Computed properties of Na4Al3Ge (Pmm2)

Na4Al3Ge was built from Sr4Ga3Ge (Pmm2) by replacing Sr by Na, then replacing Ga by Al.

How was it computed?
We optimised the atoms and lattice with plane-wave PBEsol in GPAW, keeping the symmetry. For comparison we relaxed it with the machine-learned potential PET-OMAD-S.

Computing times, on virtual CPUs of a shared Intel Xeon server
Method | k-points | One run
PBEsol (GPAW) | 8×8×4 | 1.8 min on 2 CPUs
MS0 (VASP) | 8×8×4 | not given
r2SCAN (VASP) | 8×8×4 | not given
PET-OMAD-S | n/a | under 1 s on 1 CPU
One run is the wall time to compute the 8-atom cell from scratch, at fixed geometry with those k-points, plus any analysis of its bands, orbitals and charges, which differs between methods.

The cell's proportions changed by 75% as it relaxed. A machine-learned potential finds that this structure, once disturbed, distorts and gains at least 23 meV per atom. The density of states is a broadened average over interpolated bands, and can be 20% or more from the value at the Fermi level itself.

Where are the atoms?
Orthorhombic, Pmm2 (No. 25), with a = 3.182 Å, b = 4.564 Å, c = 12.343 Å
Al 1a (0, 0, 0.3029), 1c (1/2, 0, 0.8095), 1b (0, 1/2, 0.4151)
Ge 1d (1/2, 1/2, 0.9160)
Na 1a (0, 0, 0.0306), 1c (1/2, 0, 0.5350), 1b (0, 1/2, 0.6925), 1d (1/2, 1/2, 0.1826)

What does the calculation predict?
Method | Formation energy (eV/atom) | Volume per atom (Å³) | Bulk modulus (GPa) | Density of states at E_F (states/eV per atom)
PBEsol | 0.109 | 22.41 | n/a | 0.40
PET-OMAD-S | 0.102 | 22.46 | 26 | n/a

It has no band gap in PBEsol. Local-orbital PBEsol in the program SIESTA has no result, as it relaxes the parent to another structure.

What is known of its stability?
At 0 K, PET-OMAD-S finds it unstable, with imaginary vibration in a supercell of 64 atoms (down to 115i cm⁻¹). In PBEsol it is unstable against its elements.